LiCu2TaSe4 (P-42m)

The starting structure is a calculated one, made by putting other elements into a structure from the Materials Project or the Crystallography Open Database and relaxing it with the learned potential PET-OMat.

Method
Our DFT code relaxed the cell in r2SCAN, with our DFT code's soft PAW datasets, plane waves to 500 eV, Gaussian smearing of 0.02 eV. That geometry also served for the hybrid HSE06 (VASP). A copy was also relaxed with PBEsol (Quantum ESPRESSO).

Computing times, on virtual CPUs of a shared AMD EPYC server
Method | k-points | One run
r2SCAN (our DFT code) | 5×5×4 | 56 s on 1 CPU
PBEsol (Quantum ESPRESSO) | 5×5×4 | not given
LAK (VASP) | 5×5×4 | not given
r2SCANh (our DFT code) | 3×3×2 | 68 s on 1 CPU
HSE06 (VASP) | 3×3×2 | not given
One run is the wall time to compute the 8-atom cell from scratch, at fixed geometry with those k-points, plus any analysis of its bands, orbitals and charges, which differs between methods.

Structure
{"space_group": "P-42m (No. 111)", "abc_angstrom": [5.656, 5.656, 6.256], "angles": [90, 90, 90], "sites": [["Li", "1a", 0, 0, 0], ["Cu", "2f", 0, 0.5, 0.5], ["Se", "4n", 0.2472, 0.2472, 0.2745], ["Ta", "1c", 0, 0, 0.5]]}

Stability
At 0 K, r2SCAN finds no imaginary vibration at the zone centre.

Properties
Property | Method and value
Band gap (eV) | r2SCAN gives 1.72, HSE06 gives 2.42, PBEsol gives 1.49
Formation energy (eV/atom) | r2SCAN gives −0.794, PBEsol gives −0.642
Volume per atom (Å³) | r2SCAN gives 25.01, PBEsol gives 23.93
Mean static permittivity | r2SCAN gives 5.7, PBEsol gives 6.4
Harmonic-mean electron mass (m_e) | r2SCAN gives 0.966

In r2SCAN the gap is indirect; the valence edge is mainly Se p and Cu d; the conduction edge is mainly Ta d and Se p. LMBJ in the program VASP has no result, as it failed a test of convergence.